Relaxed structures: CdZn4Se4Te

One point defect at a time was put into CdZn4Se4Te: Se vacancy (site 1 of 4); Li interstitial. The perfect cell has 30 atoms. Its lattice was held, and the atoms relaxed.

CdZn4Se4Te (Cm), relaxed in r2SCAN (our DFT code):
{"group": "Cm", "cell": {"a": 7.123, "b": 4.112, "c": 17.213, "beta": 97.93}, "sites": [["Cd", "2a", 0.0048, 0, 0.0151], ["Se", "2a", 0.0565, 0, 0.1691], ["Se", "2a", 0.2453, 0, 0.7358], ["Se", "2a", 0.349, 0.5, 0.5469], ["Se", "2a", 0.4527, 0, 0.358], ["Te", "2a", 0.1448, 0.5, 0.9351], ["Zn", "2a", 0.0937, 0.5, 0.7809], ["Zn", "2a", 0.1974, 0, 0.5919], ["Zn", "2a", 0.301, 0.5, 0.403], ["Zn", "2a", 0.4048, 0, 0.2141]]}

CdZn4Se4Te (Cm), relaxed in PBEsol (Quantum ESPRESSO):
{"group": "Cm", "cell": {"a": 7.072, "b": 4.083, "c": 17.101, "beta": 97.92}, "sites": [["Cd", "2a", 0.0056, 0, 0.0166], ["Se", "2a", 0.0567, 0, 0.1695], ["Se", "2a", 0.2451, 0, 0.7358], ["Se", "2a", 0.349, 0.5, 0.547], ["Se", "2a", 0.4527, 0, 0.3583], ["Te", "2a", 0.1449, 0.5, 0.9349], ["Zn", "2a", 0.093, 0.5, 0.7793], ["Zn", "2a", 0.1971, 0, 0.5913], ["Zn", "2a", 0.3009, 0.5, 0.4029], ["Zn", "2a", 0.405, 0, 0.2144]]}

CdZn4Se4Te (Cm), relaxed in r2SCAN+D3(BJ) (our DFT code):
{"group": "Cm", "cell": {"a": 7.082, "b": 4.089, "c": 17.115, "beta": 97.93}, "sites": [["Cd", "2a", 0.005, 0, 0.0154], ["Se", "2a", 0.0565, 0, 0.1693], ["Se", "2a", 0.2452, 0, 0.7358], ["Se", "2a", 0.3491, 0.5, 0.5469], ["Se", "2a", 0.4527, 0, 0.3582], ["Te", "2a", 0.1448, 0.5, 0.9348], ["Zn", "2a", 0.0936, 0.5, 0.7807], ["Zn", "2a", 0.1974, 0, 0.5918], ["Zn", "2a", 0.301, 0.5, 0.403], ["Zn", "2a", 0.4048, 0, 0.2142]]}

A neutral Se vacancy (site 1 of 4) in CdZn4Se4Te (Cm), 30-atom cell, spin-polarized, relaxed in r2SCAN (our DFT code):
29
Lattice="6.1684 -3.5613 0 0 -7.1226 0 0 2.3742 -17.048" pbc="T T T"
Cd 2 -1.311 -17.038
Cd 0.056 2.251 -17.038
Te 4.112 -2.81 -16.236
Te 2.276 -5.967 -15.955
Te 5.949 -5.967 -15.955
Zn 4.112 -2.528 -13.527
Zn 2.07 -6.03 -13.347
Zn 6.154 -6.03 -13.347
Se 4.112 -7.258 -12.579
Se 2.061 -3.636 -12.575
Se 6.163 -3.636 -12.575
Zn 4.112 -7.143 -10.123
Zn 2.076 -3.56 -10.118
Zn 6.148 -3.56 -10.118
Se 0.001 -4.742 -9.303
Se 4.112 -4.739 -9.264
Se 2.055 -1.18 -9.303
Zn 6.119 -8.268 -6.858
Zn 2.106 -1.145 -6.858
Zn 4.112 -4.555 -6.789
Se 2.064 -5.855 -6.082
Se 6.161 -5.855 -6.082
Se 4.112 -2.224 -5.847
Zn 1.577 -5.61 -3.754
Zn 0.479 -2.049 -3.754
Zn 4.112 -1.954 -3.213
Se 2.061 -3.509 -2.721
Se 6.164 -3.509 -2.721
Cd 4.112 -7.516 -1.07

A neutral Se vacancy (site 1 of 4) in CdZn4Se4Te (Cm), 30-atom cell, spin-polarized, relaxed in PBEsol (Quantum ESPRESSO):
29
Lattice="6.1246 -3.536 0 0 -7.0721 0 0 2.3574 -16.9382" pbc="T T T"
Cd 2.031 -1.198 -16.85
Cd 0.01 2.338 -16.85
Te 2.387 -5.719 -15.981
Te 5.779 -5.719 -15.981
Te 4.083 -2.773 -16.015
Zn 4.083 -2.402 -13.361
Zn 2.062 -5.899 -13.34
Zn 6.104 -5.899 -13.34
Se 4.083 -7.115 -12.511
Se 2.023 -3.54 -12.515
Se 0.019 -0.004 -12.515
Zn 4.083 -7.086 -10.043
Zn 2.037 -3.536 -10.05
Zn 0.004 0 -10.05
Se 0.004 -4.719 -9.212
Se 4.083 -4.713 -9.227
Se 2.038 -1.183 -9.212
Zn 4.083 -4.678 -6.754
Zn 6.122 -8.264 -6.749
Zn 2.044 -1.192 -6.749
Se 2.065 -5.901 -5.937
Se 6.101 -5.901 -5.937
Se 4.083 -2.327 -5.886
Zn 1.915 -5.804 -3.499
Zn 0.127 -2.268 -3.499
Zn 4.083 -2.307 -3.394
Se 2.043 -3.526 -2.634
Se 6.123 -3.526 -2.634
Cd 4.083 -7.114 -1.663

A neutral Se vacancy (site 1 of 4) in CdZn4Se4Te (Cm), 30-atom cell, spin-polarized, relaxed in r2SCAN+D3(BJ) (our DFT code):
29
Lattice="6.1334 -3.5411 0 0 -7.0823 0 0 2.3608 -16.9512" pbc="T T T"
Cd 1.983 -1.288 -16.944
Cd 0.062 2.253 -16.944
Te 4.089 -2.781 -16.147
Te 2.276 -5.914 -15.871
Te 5.901 -5.914 -15.871
Zn 4.089 -2.513 -13.454
Zn 2.057 -5.997 -13.276
Zn 6.121 -5.997 -13.276
Se 4.089 -7.221 -12.511
Se 2.05 -3.617 -12.507
Se 6.128 -3.617 -12.507
Zn 4.089 -7.106 -10.065
Zn 2.064 -3.544 -10.061
Zn 6.114 -3.544 -10.061
Se 0.002 -4.721 -9.249
Se 4.089 -4.718 -9.212
Se 2.042 -1.18 -9.249
Zn 6.088 -8.23 -6.813
Zn 2.09 -1.148 -6.813
Zn 4.089 -4.541 -6.747
Se 2.057 -5.834 -6.039
Se 6.121 -5.834 -6.039
Se 4.089 -2.221 -5.814
Zn 1.601 -5.603 -3.71
Zn 0.444 -2.062 -3.71
Zn 4.089 -1.926 -3.207
Se 2.065 -3.49 -2.703
Se 6.113 -3.49 -2.703
Cd 4.089 -7.416 -1.095

A neutral Li interstitial in CdZn4Se4Te (Cm), 30-atom cell, relaxed in r2SCAN (our DFT code):
31
Lattice="6.1684 -3.5613 0 0 -7.1226 0 0 2.3742 -17.048" pbc="T T T"
Te 2.046 -5.933 -15.922
Te 0 -2.398 -15.929
Te 4.122 -2.372 -15.922
Li 0 -4.752 -14.396
Zn 2.233 -6.033 -13.245
Zn 3.936 -2.472 -13.245
Zn 0 -2.173 -13.25
Se 4.239 -7.193 -12.535
Se 1.929 -3.632 -12.535
Se 0 0.146 -12.543
Zn 0 0.024 -10.057
Zn 4.136 -7.137 -10.047
Zn 2.032 -3.576 -10.047
Se 4.114 -4.748 -9.365
Se 2.054 -1.187 -9.365
Se 0 -4.754 -9.287
Zn 4.118 -4.744 -6.904
Zn 2.051 -1.183 -6.904
Zn 0 -4.754 -6.846
Se 2.074 -5.934 -6.13
Se 0 -2.375 -6.131
Se 4.095 -2.372 -6.13
Zn 2.08 -5.923 -3.682
Zn 0 -2.382 -3.681
Zn 4.088 -2.361 -3.682
Se 0 0.011 -3.014
Se 4.114 -7.119 -2.888
Se 2.054 -3.558 -2.888
Cd 0 -0.014 -0.418
Cd 4.113 -7.126 -0.275
Cd 2.055 -3.565 -0.275

A neutral Li interstitial in CdZn4Se4Te (Cm), 30-atom cell, relaxed in PBEsol (Quantum ESPRESSO):
31
Lattice="6.1246 -3.536 0 0 -7.0721 0 0 2.3574 -16.9382" pbc="T T T"
Te 2.045 -5.897 -15.827
Te 0 -2.362 -15.831
Te 4.079 -2.361 -15.827
Li 0 -4.717 -14.326
Zn 2.2 -5.981 -13.161
Zn 3.925 -2.445 -13.161
Zn 0 -2.176 -13.164
Se 4.199 -7.137 -12.455
Se 1.925 -3.601 -12.455
Se 0 0.135 -12.462
Zn 4.103 -7.086 -9.967
Zn 2.021 -3.549 -9.967
Zn 0 0.02 -9.975
Se 4.084 -4.716 -9.305
Se 2.04 -1.18 -9.305
Se 0 -4.719 -9.233
Zn 4.087 -4.711 -6.852
Zn 2.037 -1.175 -6.852
Zn 0 -4.719 -6.798
Se 2.056 -5.893 -6.089
Se 0 -2.355 -6.09
Se 4.069 -2.357 -6.089
Zn 2.059 -5.886 -3.655
Zn 0 -2.36 -3.654
Zn 4.065 -2.35 -3.655
Se 0 0.009 -2.96
Se 4.086 -7.07 -2.885
Se 2.039 -3.534 -2.885
Cd 0 -0.01 -0.389
Cd 4.084 -7.074 -0.305
Cd 2.04 -3.538 -0.305

A neutral Li interstitial in CdZn4Se4Te (Cm), 30-atom cell, relaxed in r2SCAN+D3(BJ) (our DFT code):
31
Lattice="6.1334 -3.5411 0 0 -7.0823 0 0 2.3608 -16.9512" pbc="T T T"
Te 2.038 -5.902 -15.825
Te 0 -2.382 -15.832
Te 4.096 -2.361 -15.825
Li 0 -4.725 -14.303
Zn 2.223 -6.001 -13.168
Zn 3.91 -2.46 -13.168
Zn 0 -2.158 -13.174
Se 4.221 -7.156 -12.462
Se 1.912 -3.615 -12.462
Se 0 0.152 -12.471
Zn 4.113 -7.097 -9.99
Zn 2.02 -3.556 -9.99
Zn 0 0.024 -10.001
Se 4.091 -4.722 -9.316
Se 2.043 -1.18 -9.316
Se 0 -4.727 -9.233
Zn 4.095 -4.717 -6.865
Zn 2.038 -1.176 -6.865
Zn 0 -4.728 -6.802
Se 2.063 -5.9 -6.099
Se 0 -2.36 -6.099
Se 4.07 -2.359 -6.099
Zn 2.068 -5.889 -3.662
Zn 0 -2.366 -3.66
Zn 4.065 -2.347 -3.662
Se 0 0.013 -2.997
Se 4.092 -7.078 -2.878
Se 2.042 -3.537 -2.878
Cd 0 -0.015 -0.413
Cd 4.09 -7.086 -0.282
Cd 2.044 -3.545 -0.282
